Crystal record: Pb5Sn3 (P4/mmm)

This crystal was modelled from In5Sn3 (P4/mmm) by replacing In by Cd, then replacing Cd by Pb.

We optimised the atoms and lattice with plane-wave r2SCAN in our DFT code, keeping the symmetry. For comparison we relaxed it with PBEsol (our DFT code), the machine-learned potential PET-OMat-S and the hybrid HSEsol (our DFT code).

Computing times, on virtual CPUs of a shared AMD EPYC server
Method | k-points | One run
r2SCAN (our DFT code) | 12×12×2 | 1.8 min on 1 CPU
PBEsol (our DFT code) | 12×12×2 | 50 s on 1 CPU
MS2 (VASP) | 12×12×2 | not given
r2SCAN-L (VASP) | 12×12×2 | not given
HSE06 (our DFT code) | 10×10×2 | 2.3 min on 8 CPUs
HSEsol (our DFT code) | 10×10×2 | 2.3 min on 8 CPUs
PET-OMat-S | n/a | under 1 s on 1 CPU
One run is the wall time to compute the 8-atom cell from scratch, at fixed geometry with those k-points, plus any analysis of its bands, orbitals and charges, which differs between methods.

r2SCAN: This metal's shear constants change too much with the k-mesh or smearing to give. HSEsol tends to make a metal's bands too wide and its moments too large, so a GGA is often nearer to measurement. HSEsol is HSE06's screened hybrid on PBEsol in place of PBE. The density of states is a broadened average over interpolated bands, and can be 20% or more from the value at the Fermi level itself.

Property | r2SCAN | PBEsol | PET-OMat-S | HSEsol
Formation energy (eV/atom) | 0.090 | −0.001 | 0.020 | n/a
Volume per atom (Å³) | 29.81 | 28.73 | 30.61 | 28.54
Bulk modulus (GPa) | 47 | 51 | 38 | n/a
Density of states at E_F (states/eV per atom) | 0.40 | 0.40 | n/a | 0.36
Highest phonon at Γ (cm⁻¹) | n/a | 94 | 94 | n/a

It has no band gap in r2SCAN, and the states at the Fermi level are mainly Pb p and Sn p. It has none in HSE06 or HSEsol either. With 16×16×3 k-points in place of 12×12×2, r2SCAN gives a density of states at E_F of 0.47 states/eV per atom.

At 0 K, PBEsol finds no imaginary vibration at the zone centre, though PET-OMat-S finds a vibration that is very soft or unstable. In r2SCAN it is unstable against its elements.

{"space_group": "P4/mmm (No. 123)", "abc_angstrom": [3.495, 3.495, 19.524], "angles": [90, 90, 90], "sites": [["Pb", "1a", 0, 0, 0], ["Pb", "2g", 0, 0, 0.2457], ["Pb", "2h", 0.5, 0.5, 0.3788], ["Sn", "1b", 0, 0, 0.5], ["Sn", "2h", 0.5, 0.5, 0.1232]]}